Relaxed structures: Mn3ZnC

In Mn3ZnC, every Zn atom was replaced by Al, In or Sn. Each began in the structure of Mn3ZnC, and the atoms and the lattice relaxed within its symmetry.

Mn3AlC (Pm-3m), held on the lattice of Mn3ZnC, spin-polarized, relaxed in PBE (VASP):
{"group": "Pm-3m", "cell": {"a": 3.869}, "sites": [["Al", "1a", 0, 0, 0], ["C", "1b", 0.5, 0.5, 0.5], ["Mn", "3c", 0, 0.5, 0.5]]}
